Hexagonal IrRh3Cu3 from first principles

The starting structure is a calculated one from the Alexandria database (agm005887798).

How was it computed?
r2SCAN: meta-GGA DFT (our DFT code), gave the structure
HSE06: hybrid DFT (our DFT code), at the r2SCAN geometry
PBEsol: plane-wave DFT (our DFT code), relaxed for itself

Computing times, on virtual CPUs of a shared AMD EPYC server
Method | k-points | One run
r2SCAN (our DFT code) | 6×6×8 | 1.9 min on 1 CPU
r2SCAN (VASP) | 6×6×8 | not given
PBEsol (our DFT code) | 6×6×8 | 64 s on 1 CPU
r2SCAN+SOC (our DFT code) | 6×6×8 | 78 s on 4 CPUs
HSE06 (our DFT code) | 6×6×8 | 54 s on 16 CPUs
One run is the wall time to compute the 14-atom cell from scratch, at fixed geometry with those k-points, plus any analysis of its bands, orbitals and charges, which differs between methods.

HSE06 tends to make a metal's bands too wide and its moments too large, so a GGA is often nearer to measurement. The density of states is a broadened average over interpolated bands, and can be 20% or more from the value at the Fermi level itself.

What does the calculation predict?
Property | Method and value
Volume per atom (Å³) | r2SCAN gives 12.99, PBEsol gives 12.81
Bulk modulus (GPa) | PBEsol gives 244
Density of states within 0.4 eV of E_F (states/eV per atom) | r2SCAN gives 0.99, HSE06 gives 0.67, PBEsol gives 1.03
Shear modulus (GPa) | PBEsol gives 84
Debye temperature from elasticity (K) | PBEsol gives 365
Highest phonon at Γ (cm⁻¹) | PBEsol gives 247

It has no band gap in r2SCAN. It has none in HSE06 either.

What is known of its stability?
At 0 K, PBEsol finds no imaginary vibration at the zone centre.

Where are the atoms?
The crystal is hexagonal (P63/m). Its primitive cell in POSCAR format:
IrRh3Cu3
1.0
6.9602 0 0
-3.4801 6.0277 0
0 0 4.3361
Cu Rh Ir
6 6 2
Direct
0.184 0.9568 0.75
0.816 0.0432 0.25
0.9568 0.7729 0.25
0.0432 0.2271 0.75
0.7729 0.816 0.75
0.2271 0.184 0.25
0.9061 0.5273 0.75
0.0939 0.4727 0.25
0.5273 0.6212 0.25
0.4727 0.3788 0.75
0.6212 0.0939 0.75
0.3788 0.9061 0.25
0.3333 0.6667 0.75
0.6667 0.3333 0.25